Relaxed structures: Ti2HfCN2

In Ti2HfCN2, every Hf atom was replaced by V or Nb. Each began in the structure of Ti2HfCN2, and the atoms and the lattice relaxed within its symmetry.

Ti2VCN2 (I4mm), held on the lattice of Ti2HfCN2, relaxed in PBEsol:
{"group": "I4mm", "cell": {"a": 3.07, "c": 13.153}, "sites": [["C", "2a", 0, 0, 0.4981], ["N", "2a", 0, 0, 0.1684], ["N", "2a", 0, 0, 0.8334], ["Ti", "2a", 0, 0, 0.6635], ["Ti", "2a", 0, 0, 0.9951], ["V", "2a", 0, 0, 0.3414]]}
